Relaxed structures: RuNiGe2

Biaxial strain was applied to RuNiGe2 in the (001) plane. Positive strain is tensile. Indices refer to the conventional cell of the ordered crystal (Pmc21). The atoms and the rest of the lattice relaxed, so that the only stress is the imposed one.

RuNiGe2 (Pmc21), relaxed in r2SCAN (VASP):
{"group": "Pmc2_1", "cell": {"a": 3.161, "b": 6.193, "c": 5.723}, "sites": [["Ge", "2a", 0, 0.3244, 0.1904], ["Ge", "2b", 0.5, 0.1943, 0.8079], ["Ni", "2b", 0.5, 0.4461, 0.4978], ["Ru", "2a", 0, 0.0587, 0.5039]]}

RuNiGe2 (Pmc21), -1.2% biaxial strain in the (001) plane, relaxed in r2SCAN (VASP):
{"group": "Pmc2_1", "cell": {"a": 3.123, "b": 6.119, "c": 5.781}, "sites": [["Ge", "2a", 0, 0.3248, 0.1908], ["Ge", "2b", 0.5, 0.1959, 0.8079], ["Ni", "2b", 0.5, 0.4446, 0.4967], ["Ru", "2a", 0, 0.0591, 0.5046]]}

RuNiGe2 (Pmc21), -1.2% biaxial strain in the (001) plane, relaxed in PBEsol (VASP):
{"group": "Pmc2_1", "cell": {"a": 3.093, "b": 6.088, "c": 5.791}, "sites": [["Ge", "2a", 0, 0.3248, 0.1914], ["Ge", "2b", 0.5, 0.1973, 0.8083], ["Ni", "2b", 0.5, 0.4425, 0.4948], ["Ru", "2a", 0, 0.0594, 0.5055]]}

RuNiGe2 (Pmc21), +1.2% biaxial strain in the (001) plane, relaxed in r2SCAN (VASP):
{"group": "Pmc2_1", "cell": {"a": 3.199, "b": 6.268, "c": 5.672}, "sites": [["Ge", "2a", 0, 0.3239, 0.1904], ["Ge", "2b", 0.5, 0.1929, 0.8075], ["Ni", "2b", 0.5, 0.4479, 0.4988], ["Ru", "2a", 0, 0.058, 0.5033]]}

RuNiGe2 (Pmc21), +1.2% biaxial strain in the (001) plane, relaxed in PBEsol (VASP):
{"group": "Pmc2_1", "cell": {"a": 3.168, "b": 6.236, "c": 5.671}, "sites": [["Ge", "2a", 0, 0.3242, 0.1909], ["Ge", "2b", 0.5, 0.1943, 0.8082], ["Ni", "2b", 0.5, 0.4456, 0.4967], ["Ru", "2a", 0, 0.0583, 0.5042]]}

RuNiGe2 (Pmc21), +2.4% biaxial strain in the (001) plane, relaxed in r2SCAN (VASP):
{"group": "Pmc2_1", "cell": {"a": 3.237, "b": 6.342, "c": 5.623}, "sites": [["Ge", "2a", 0, 0.3233, 0.1907], ["Ge", "2b", 0.5, 0.1914, 0.8068], ["Ni", "2b", 0.5, 0.4499, 0.4998], ["Ru", "2a", 0, 0.057, 0.5027]]}

RuNiGe2 (Pmc21), +2.4% biaxial strain in the (001) plane, relaxed in PBEsol (VASP):
{"group": "Pmc2_1", "cell": {"a": 3.206, "b": 6.31, "c": 5.618}, "sites": [["Ge", "2a", 0, 0.3239, 0.1912], ["Ge", "2b", 0.5, 0.1929, 0.8077], ["Ni", "2b", 0.5, 0.4474, 0.4977], ["Ru", "2a", 0, 0.0574, 0.5035]]}

RuNiGe2 (Pmc21), +2.4% biaxial strain in the (001) plane, other dimensions held, relaxed in r2SCAN (VASP):
{"group": "Pmc2_1", "cell": {"a": 3.237, "b": 6.342, "c": 5.723}, "sites": [["Ge", "2a", 0, 0.323, 0.1918], ["Ge", "2b", 0.5, 0.1908, 0.8052], ["Ni", "2b", 0.5, 0.4495, 0.5009], ["Ru", "2a", 0, 0.0569, 0.5021]]}

RuNiGe2 (Pmc21), +2.4% biaxial strain in the (001) plane, other dimensions held, relaxed in PBEsol (VASP):
{"group": "Pmc2_1", "cell": {"a": 3.206, "b": 6.31, "c": 5.728}, "sites": [["Ge", "2a", 0, 0.3234, 0.1924], ["Ge", "2b", 0.5, 0.1923, 0.806], ["Ni", "2b", 0.5, 0.447, 0.4985], ["Ru", "2a", 0, 0.0573, 0.5031]]}
